Relaxed structures: Ti3Sn

Hydrostatic pressure was applied to Ti3Sn. The atoms and the lattice relaxed at each pressure.

Ti3Sn (P63/mmc), at 3 GPa, relaxed in PBEsol (VASP):
{"group": "P6_3/mmc", "cell": {"a": 5.79, "c": 4.666}, "sites": [["Sn", "2c", "1/3", "2/3", 0.25], ["Ti", "6h", 0.1641, 0.3282, 0.75]]}

Ti3Sn (P63/mmc), at 6 GPa, relaxed in PBEsol (VASP):
{"group": "P6_3/mmc", "cell": {"a": 5.749, "c": 4.635}, "sites": [["Sn", "2c", "1/3", "2/3", 0.25], ["Ti", "6h", 0.1641, 0.3283, 0.75]]}

Ti3Sn (P63/mmc), at 9 GPa, relaxed in PBEsol (VASP):
{"group": "P6_3/mmc", "cell": {"a": 5.711, "c": 4.607}, "sites": [["Sn", "2c", "1/3", "2/3", 0.25], ["Ti", "6h", 0.1641, 0.3283, 0.75]]}

Ti3Sn (P63/mmc), at 12 GPa, relaxed in PBEsol (VASP):
{"group": "P6_3/mmc", "cell": {"a": 5.675, "c": 4.582}, "sites": [["Sn", "2c", "1/3", "2/3", 0.25], ["Ti", "6h", 0.1642, 0.3283, 0.75]]}

Ti3Sn (P63/mmc), at 12 GPa, relaxed in LDA (CP2K):
{"group": "P6_3/mmc", "cell": {"a": 5.626, "c": 4.556}, "sites": [["Sn", "2c", "1/3", "2/3", 0.25], ["Ti", "6h", 0.1643, 0.3287, 0.75]]}
